Relaxed structures: K2ScTlI6

In K2ScTlI6, every Sc atom was replaced by Al or In. Each began in the structure of K2ScTlI6, and the atoms and the lattice relaxed within its symmetry.

K2ScTlI6 (R3), relaxed in LDA (VASP):
{"group": "R3", "cell": {"a": 8.32, "c": 20.101}, "sites": [["I", "9b", 0.0252, 0.7375, 0.3914], ["I", "9b", 0.0782, 0.3643, 0.8938], ["K", "3a", 0, 0, 0.0024], ["K", "3a", 0, 0, 0.5223], ["Sc", "3a", 0, 0, 0.3069], ["Tl", "3a", 0, 0, 0.7987]]}

K2AlTlI6 (R3), relaxed in PBEsol (our DFT code):
{"group": "R3", "cell": {"a": 8.388, "c": 20.18}, "sites": [["Al", "3a", 0, 0, 0.3054], ["I", "9b", 0.0446, 0.7581, 0.3862], ["I", "9b", 0.0948, 0.3729, 0.8944], ["K", "3a", 0, 0, 0.0119], ["K", "3a", 0, 0, 0.5266], ["Tl", "3a", 0, 0, 0.7999]]}

K2AlTlI6 (R3), relaxed in LDA (VASP):
{"group": "R3", "cell": {"a": 8.293, "c": 19.397}, "sites": [["Al", "3a", 0, 0, 0.3054], ["I", "9b", 0.0372, 0.7524, 0.3887], ["I", "9b", 0.0911, 0.3736, 0.8916], ["K", "3a", 0, 0, 0.0098], ["K", "3a", 0, 0, 0.5306], ["Tl", "3a", 0, 0, 0.7992]]}

K2InTlI6 (R3), relaxed in PBEsol (our DFT code):
{"group": "R3", "cell": {"a": 8.477, "c": 20.984}, "sites": [["I", "9b", 0.0383, 0.6278, 0.0564], ["I", "9b", 0.0807, 0.3582, 0.8948], ["In", "3a", 0, 0, 0.3061], ["K", "3a", 0, 0, 0.0066], ["K", "3a", 0, 0, 0.5195], ["Tl", "3a", 0, 0, 0.8]]}

K2InTlI6 (R3), relaxed in LDA (VASP):
{"group": "R3", "cell": {"a": 8.361, "c": 20.229}, "sites": [["I", "9b", 0.0306, 0.7374, 0.3922], ["I", "9b", 0.0776, 0.3587, 0.8924], ["In", "3a", 0, 0, 0.3064], ["K", "3a", 0, 0, 0.004], ["K", "3a", 0, 0, 0.5224], ["Tl", "3a", 0, 0, 0.7992]]}

K2AlTlI6 (R3), held on the lattice of K2ScTlI6, relaxed in r2SCAN (our DFT code):
{"group": "R3", "cell": {"a": 8.522, "c": 21.587}, "sites": [["Al", "3a", 0, 0, 0.3069], ["I", "9b", 0.0437, 0.7579, 0.3844], ["I", "9b", 0.0927, 0.3741, 0.9005], ["K", "3a", 0, 0, 0.0068], ["K", "3a", 0, 0, 0.5178], ["Tl", "3a", 0, 0, 0.7996]]}

K2AlTlI6 (R3), held on the lattice of K2ScTlI6, relaxed in PBEsol (our DFT code):
{"group": "R3", "cell": {"a": 8.429, "c": 20.971}, "sites": [["Al", "3a", 0, 0, 0.6936], ["I", "9b", 0.0385, 0.4288, 0.4351], ["I", "9b", 0.0934, 0.7141, 0.2817], ["K", "3a", 0, 0, 0.4794], ["K", "3a", 0, 0, 0.9909], ["Tl", "3a", 0, 0, 0.1997]]}

K2AlTlI6 (R3), held on the lattice of K2ScTlI6, relaxed in LDA (VASP):
{"group": "R3", "cell": {"a": 8.319, "c": 20.106}, "sites": [["Al", "3a", 0, 0, 0.3063], ["I", "9b", 0.0406, 0.7541, 0.3873], ["I", "9b", 0.0914, 0.372, 0.8951], ["K", "3a", 0, 0, 0.0079], ["K", "3a", 0, 0, 0.524], ["Tl", "3a", 0, 0, 0.8002]]}
